Relaxed structures: Nb2W2As3P5

A uniaxial stress strained Nb2W2As3P5 along [010]. Positive strain is tensile. Indices refer to the conventional cell of the ordered crystal (Cm). The atoms and the rest of the lattice relaxed, so that the only stress is the imposed one.

Nb2W2As3P5 (Cm), relaxed in PBEsol (VASP):
{"group": "Cm", "cell": {"a": 8.843, "b": 3.226, "c": 13.419, "beta": 96.4}, "sites": [["As", "2a", 0.1577, 0, 0.5538], ["As", "2a", 0.3643, 0, 0.2385], ["As", "2a", 0.374, 0.5, 0.7357], ["Nb", "2a", 0.064, 0, 0.9008], ["Nb", "2a", 0.4447, 0.5, 0.098], ["P", "2a", 0.1103, 0, 0.2673], ["P", "2a", 0.1181, 0.5, 0.761], ["P", "2a", 0.1519, 0.5, 0.049], ["P", "2a", 0.3545, 0.5, 0.4476], ["P", "2a", 0.357, 0, 0.9502], ["W", "2a", 0.053, 0.5, 0.3981], ["W", "2a", 0.4505, 0, 0.6]]}

Nb2W2As3P5 (Cm), -2% uniaxial strain along [010], relaxed in r2SCAN (VASP):
{"group": "Cm", "cell": {"a": 8.892, "b": 3.213, "c": 13.541, "beta": 96.25}, "sites": [["As", "2a", 0.1565, 0, 0.5525], ["As", "2a", 0.3637, 0, 0.2395], ["As", "2a", 0.3739, 0.5, 0.7354], ["Nb", "2a", 0.0636, 0, 0.9002], ["Nb", "2a", 0.4438, 0.5, 0.0985], ["P", "2a", 0.1115, 0, 0.2675], ["P", "2a", 0.1199, 0.5, 0.7602], ["P", "2a", 0.1501, 0.5, 0.0481], ["P", "2a", 0.3564, 0.5, 0.4489], ["P", "2a", 0.3576, 0, 0.951], ["W", "2a", 0.0521, 0.5, 0.3976], ["W", "2a", 0.4509, 0, 0.6006]]}

Nb2W2As3P5 (Cm), -2% uniaxial strain along [010], relaxed in PBEsol (VASP):
{"group": "Cm", "cell": {"a": 8.865, "b": 3.161, "c": 13.493, "beta": 96.5}, "sites": [["As", "2a", 0.1583, 0, 0.5537], ["As", "2a", 0.3641, 0, 0.2389], ["As", "2a", 0.3736, 0.5, 0.736], ["Nb", "2a", 0.0632, 0, 0.9005], ["Nb", "2a", 0.4456, 0.5, 0.0982], ["P", "2a", 0.1105, 0, 0.267], ["P", "2a", 0.1181, 0.5, 0.7606], ["P", "2a", 0.1532, 0.5, 0.0487], ["P", "2a", 0.3541, 0.5, 0.4478], ["P", "2a", 0.3559, 0, 0.9505], ["W", "2a", 0.0528, 0.5, 0.3981], ["W", "2a", 0.4506, 0, 0.6]]}

Nb2W2As3P5 (Cm), -1% uniaxial strain along [010], relaxed in r2SCAN (VASP):
{"group": "Cm", "cell": {"a": 8.882, "b": 3.246, "c": 13.504, "beta": 96.22}, "sites": [["As", "2a", 0.1562, 0, 0.5526], ["As", "2a", 0.3639, 0, 0.2393], ["As", "2a", 0.374, 0.5, 0.7352], ["Nb", "2a", 0.0638, 0, 0.9004], ["Nb", "2a", 0.4435, 0.5, 0.0984], ["P", "2a", 0.1116, 0, 0.2677], ["P", "2a", 0.1198, 0.5, 0.7604], ["P", "2a", 0.1496, 0.5, 0.0483], ["P", "2a", 0.3565, 0.5, 0.4487], ["P", "2a", 0.358, 0, 0.9509], ["W", "2a", 0.0524, 0.5, 0.3976], ["W", "2a", 0.4506, 0, 0.6005]]}

Nb2W2As3P5 (Cm), -1% uniaxial strain along [010], relaxed in PBEsol (VASP):
{"group": "Cm", "cell": {"a": 8.854, "b": 3.194, "c": 13.457, "beta": 96.45}, "sites": [["As", "2a", 0.1581, 0, 0.5538], ["As", "2a", 0.3642, 0, 0.2387], ["As", "2a", 0.3738, 0.5, 0.7359], ["Nb", "2a", 0.0636, 0, 0.9007], ["Nb", "2a", 0.4451, 0.5, 0.0981], ["P", "2a", 0.1104, 0, 0.2671], ["P", "2a", 0.1181, 0.5, 0.7608], ["P", "2a", 0.1525, 0.5, 0.0488], ["P", "2a", 0.3543, 0.5, 0.4477], ["P", "2a", 0.3565, 0, 0.9503], ["W", "2a", 0.0528, 0.5, 0.3981], ["W", "2a", 0.4506, 0, 0.6]]}

Nb2W2As3P5 (Cm), +1% uniaxial strain along [010], relaxed in r2SCAN (VASP):
{"group": "Cm", "cell": {"a": 8.863, "b": 3.312, "c": 13.417, "beta": 96.2}, "sites": [["As", "2a", 0.1552, 0, 0.5528], ["As", "2a", 0.3646, 0, 0.239], ["As", "2a", 0.3737, 0.5, 0.7346], ["Nb", "2a", 0.0642, 0, 0.9004], ["Nb", "2a", 0.443, 0.5, 0.0984], ["P", "2a", 0.1121, 0, 0.2682], ["P", "2a", 0.1192, 0.5, 0.7608], ["P", "2a", 0.1487, 0.5, 0.0486], ["P", "2a", 0.357, 0.5, 0.4486], ["P", "2a", 0.3589, 0, 0.9506], ["W", "2a", 0.0539, 0.5, 0.398], ["W", "2a", 0.4494, 0, 0.5999]]}

Nb2W2As3P5 (Cm), +1% uniaxial strain along [010], relaxed in PBEsol (VASP):
{"group": "Cm", "cell": {"a": 8.832, "b": 3.258, "c": 13.379, "beta": 96.37}, "sites": [["As", "2a", 0.1573, 0, 0.5539], ["As", "2a", 0.3646, 0, 0.2384], ["As", "2a", 0.374, 0.5, 0.7355], ["Nb", "2a", 0.0643, 0, 0.9009], ["Nb", "2a", 0.4443, 0.5, 0.0979], ["P", "2a", 0.1104, 0, 0.2675], ["P", "2a", 0.1179, 0.5, 0.7612], ["P", "2a", 0.1514, 0.5, 0.0492], ["P", "2a", 0.3547, 0.5, 0.4476], ["P", "2a", 0.3576, 0, 0.95], ["W", "2a", 0.0535, 0.5, 0.3982], ["W", "2a", 0.4501, 0, 0.5998]]}

Nb2W2As3P5 (Cm), +2% uniaxial strain along [010], relaxed in r2SCAN (VASP):
{"group": "Cm", "cell": {"a": 8.856, "b": 3.344, "c": 13.369, "beta": 96.23}, "sites": [["As", "2a", 0.1546, 0, 0.5527], ["As", "2a", 0.3651, 0, 0.2389], ["As", "2a", 0.3735, 0.5, 0.7342], ["Nb", "2a", 0.0643, 0, 0.9005], ["Nb", "2a", 0.4428, 0.5, 0.0983], ["P", "2a", 0.1125, 0, 0.2686], ["P", "2a", 0.1189, 0.5, 0.761], ["P", "2a", 0.1483, 0.5, 0.0488], ["P", "2a", 0.3573, 0.5, 0.4486], ["P", "2a", 0.3592, 0, 0.9505], ["W", "2a", 0.0548, 0.5, 0.3984], ["W", "2a", 0.4487, 0, 0.5995]]}

Nb2W2As3P5 (Cm), +2% uniaxial strain along [010], relaxed in PBEsol (VASP):
{"group": "Cm", "cell": {"a": 8.825, "b": 3.29, "c": 13.336, "beta": 96.34}, "sites": [["As", "2a", 0.1567, 0, 0.5539], ["As", "2a", 0.365, 0, 0.2383], ["As", "2a", 0.3738, 0.5, 0.7351], ["Nb", "2a", 0.0644, 0, 0.9009], ["Nb", "2a", 0.4441, 0.5, 0.0979], ["P", "2a", 0.1107, 0, 0.2678], ["P", "2a", 0.1174, 0.5, 0.7613], ["P", "2a", 0.1509, 0.5, 0.0494], ["P", "2a", 0.3551, 0.5, 0.4476], ["P", "2a", 0.358, 0, 0.9499], ["W", "2a", 0.0544, 0.5, 0.3984], ["W", "2a", 0.4494, 0, 0.5995]]}

Nb2W2As3P5 (Cm), +2% uniaxial strain along [010], other dimensions held, relaxed in r2SCAN (VASP):
{"group": "Cm", "cell": {"a": 8.872, "b": 3.344, "c": 13.462, "beta": 96.2}, "sites": [["As", "2a", 0.1547, 0, 0.5526], ["As", "2a", 0.3651, 0, 0.239], ["As", "2a", 0.3738, 0.5, 0.734], ["Nb", "2a", 0.064, 0, 0.9004], ["Nb", "2a", 0.443, 0.5, 0.0984], ["P", "2a", 0.1122, 0, 0.2687], ["P", "2a", 0.1188, 0.5, 0.7609], ["P", "2a", 0.1481, 0.5, 0.0482], ["P", "2a", 0.3576, 0.5, 0.4487], ["P", "2a", 0.3592, 0, 0.951], ["W", "2a", 0.0542, 0.5, 0.3983], ["W", "2a", 0.4493, 0, 0.5997]]}

Nb2W2As3P5 (Cm), +2% uniaxial strain along [010], other dimensions held, relaxed in PBEsol (VASP):
{"group": "Cm", "cell": {"a": 8.843, "b": 3.29, "c": 13.419, "beta": 96.4}, "sites": [["As", "2a", 0.1568, 0, 0.5537], ["As", "2a", 0.3649, 0, 0.2383], ["As", "2a", 0.3742, 0.5, 0.7349], ["Nb", "2a", 0.0641, 0, 0.9009], ["Nb", "2a", 0.4443, 0.5, 0.0979], ["P", "2a", 0.1103, 0, 0.268], ["P", "2a", 0.1176, 0.5, 0.7613], ["P", "2a", 0.1507, 0.5, 0.0489], ["P", "2a", 0.3553, 0.5, 0.4477], ["P", "2a", 0.3581, 0, 0.9504], ["W", "2a", 0.0537, 0.5, 0.3984], ["W", "2a", 0.45, 0, 0.5996]]}
